Relaxed structures: YPd9In2

One point defect at a time was put into YPd9In2: In vacancy; N interstitial; O interstitial. The perfect cell has 24 atoms. Its lattice was held, and the atoms relaxed.

A neutral In vacancy in YPd9In2 (P4/mmm), 24-atom cell, relaxed in r2SCAN:
{"group": "I4mm", "cell": {"a": 5.716, "c": 24.091}, "sites": [["In", "2a", 0, 0, 0.1714], ["In", "2a", 0, 0, 0.3314], ["In", "2a", 0, 0, 0.6709], ["Pd", "4b", 0, 0.5, 0.1687], ["Pd", "4b", 0, 0.5, 0.3324], ["Pd", "4b", 0, 0.5, 0.4987], ["Pd", "8c", 0.2456, 0.2456, 0.9109], ["Pd", "8c", 0.2484, 0.2484, 0.7521], ["Pd", "8c", 0.2495, 0.2495, 0.5867], ["Y", "2a", 0, 0, 0.0001], ["Y", "2a", 0, 0, 0.4963]]}

A neutral In vacancy in YPd9In2 (P4/mmm), 24-atom cell, relaxed in PBEsol:
{"group": "I4mm", "cell": {"a": 5.673, "c": 23.877}, "sites": [["In", "2a", 0, 0, 0.1711], ["In", "2a", 0, 0, 0.3315], ["In", "2a", 0, 0, 0.6706], ["Pd", "4b", 0, 0.5, 0.1689], ["Pd", "4b", 0, 0.5, 0.3324], ["Pd", "4b", 0, 0.5, 0.4986], ["Pd", "8c", 0.2455, 0.2455, 0.9109], ["Pd", "8c", 0.248, 0.248, 0.7524], ["Pd", "8c", 0.2494, 0.2494, 0.5865], ["Y", "2a", 0, 0, 0], ["Y", "2a", 0, 0, 0.4965]]}

A neutral N interstitial in YPd9In2 (P4/mmm), 24-atom cell, relaxed in r2SCAN:
{"group": "I4mm", "cell": {"a": 5.716, "c": 24.091}, "sites": [["In", "4b", 0, 0.5, 0.1717], ["In", "4b", 0, 0.5, 0.3294], ["N", "2a", 0, 0, 0.4238], ["Pd", "2a", 0, 0, 0.0029], ["Pd", "2a", 0, 0, 0.1706], ["Pd", "2a", 0, 0, 0.3345], ["Pd", "2a", 0, 0, 0.5079], ["Pd", "2a", 0, 0, 0.6705], ["Pd", "2a", 0, 0, 0.8356], ["Pd", "8c", 0.2443, 0.2443, 0.9168], ["Pd", "8c", 0.2487, 0.2487, 0.0903], ["Pd", "8c", 0.2499, 0.2499, 0.7518], ["Y", "4b", 0, 0.5, 0.008]]}

A neutral N interstitial in YPd9In2 (P4/mmm), 24-atom cell, relaxed in PBEsol:
{"group": "I4mm", "cell": {"a": 5.673, "c": 23.877}, "sites": [["In", "4b", 0, 0.5, 0.1716], ["In", "4b", 0, 0.5, 0.3299], ["N", "2a", 0, 0, 0.4234], ["Pd", "2a", 0, 0, 0.003], ["Pd", "2a", 0, 0, 0.1707], ["Pd", "2a", 0, 0, 0.3346], ["Pd", "2a", 0, 0, 0.5077], ["Pd", "2a", 0, 0, 0.6707], ["Pd", "2a", 0, 0, 0.8356], ["Pd", "8c", 0.2447, 0.2447, 0.917], ["Pd", "8c", 0.2488, 0.2488, 0.09], ["Pd", "8c", 0.2499, 0.2499, 0.7519], ["Y", "4b", 0, 0.5, 0.0078]]}

A neutral O interstitial in YPd9In2 (P4/mmm), 24-atom cell, relaxed in r2SCAN:
{"group": "Fmmm", "cell": {"a": 8.084, "b": 8.084, "c": 24.091}, "sites": [["In", "16n", 0.2488, 0, 0.1701], ["O", "4b", 0, 0, 0.5], ["Pd", "8f", 0.25, 0.25, 0.25], ["Pd", "8h", 0, 0.2352, 0], ["Pd", "8i", 0, 0, 0.0884], ["Pd", "8i", 0, 0, 0.2499], ["Pd", "8i", 0, 0, 0.4088], ["Pd", "16j", 0.25, 0.25, 0.0884], ["Pd", "16m", 0, 0.2499, 0.1691], ["Y", "8g", 0.2371, 0, 0]]}

A neutral O interstitial in YPd9In2 (P4/mmm), 24-atom cell, relaxed in PBEsol:
{"group": "Fmmm", "cell": {"a": 8.022, "b": 8.022, "c": 23.877}, "sites": [["In", "16n", 0.2488, 0, 0.1699], ["O", "4b", 0, 0, 0.5], ["Pd", "8f", 0.25, 0.25, 0.25], ["Pd", "8h", 0, 0.2373, 0], ["Pd", "8i", 0, 0, 0.0881], ["Pd", "8i", 0, 0, 0.2497], ["Pd", "8i", 0, 0, 0.4096], ["Pd", "16j", 0.25, 0.25, 0.0881], ["Pd", "16m", 0, 0.2494, 0.331], ["Y", "8g", 0.2359, 0, 0]]}
